Cr3NiN (P-4m2)

This crystal was derived from Mn3PtN (Pm-3m) by replacing Mn by Cr, then replacing Pt by Ni.

Method
PBEsol: plane-wave DFT (VASP), gave the structure
HSE06: hybrid DFT (our DFT code), at the PBEsol geometry
r2SCAN: meta-GGA DFT (our DFT code), relaxed for itself
OFR2: meta-GGA DFT (VASP), relaxed for itself

Computing times, on virtual CPUs of a shared AMD EPYC server
Method | k-points | One run
PBEsol (VASP) | 9×9×5 | not given
r2SCAN (our DFT code) | 9×9×5 | 41 s on 1 CPU
OFR2 (VASP) | 9×9×5 | not given
HSE12 (our DFT code) | 5×5×3 | 51 s on 2 CPUs
HSE06 (our DFT code) | 9×9×5 | 65 s on 8 CPUs
PBEsol+DMFT (w2dynamics) | 16×16×16 | not given
One run is the wall time to compute the 10-atom cell from scratch, at fixed geometry with those k-points, plus any analysis of its bands, orbitals and charges, which differs between methods. DMFT's k-points and times are for primitive cells, which can have fewer atoms, and one run covers its bands and all the iterations of its loop.

The properties listed below are for a state with no moment on Cr or Ni. HSE06 tends to make a metal's bands too wide and its moments too large, so a GGA is often nearer to measurement. OFR2 is an orbital-free form of r2SCAN, made for metals, which takes the density's Laplacian in place of the kinetic energy density. The density of states is a broadened average over interpolated bands, and can be 20% or more from the value at the Fermi level itself.

Structure
The crystal is tetragonal (P-4m2). Its 10-atom cell in extended XYZ format, in Å:
10
Lattice="3.7117 0 0 0 3.7117 0 0 0 7.4718" pbc="T T T"
N 1.856 1.856 1.868
N 1.856 1.856 5.604
Cr 0 1.856 1.977
Cr 1.856 0 1.759
Cr 1.856 1.856 0
Cr 0 1.856 5.713
Cr 1.856 0 5.495
Cr 1.856 1.856 3.736
Ni 0 0 0
Ni 0 0 3.736

Stability
At 0 K, PBEsol finds no imaginary vibration at the zone centre. The machine-learned potential SevenNet-l3i5 relaxes the crystal into a higher symmetry, or very nearly so.

Properties
Property | PBEsol | HSE06 | r2SCAN | OFR2
Formation energy (eV/atom) | −0.238 | n/a | 0.020 | −0.135
Volume per atom (Å³) | 10.29 | n/a | 10.42 | 10.41
Bulk modulus (GPa) | 284 | n/a | 280 | n/a
Density of states within 0.4 eV of E_F (states/eV per atom) | 1.24 | 0.71 | 1.15 | 1.19
Shear modulus (GPa) | 111 | n/a | 83 | n/a
Debye temperature from elasticity (K) | 595 | n/a | 518 | n/a

It has no band gap in PBEsol, and the states at the Fermi level are mainly Cr d. It has none in HSE06 either. LDA in our DFT code has no result, as its electronic state failed the program's own checks. Dynamical mean-field theory (PBEsol+DMFT in w2dynamics; U = 5.7 eV and J = 0.7 eV on Cr d; U = 8.9 eV and J = 0.93 eV on Ni d; a static U of 6 eV on N p) describes the paramagnet at 600 K. Such results depend on U and J, and some true Mott insulators stay metals. The paramagnet is a Fermi liquid. It has a mass enhancement of 1.7 and no large unscreened d moment.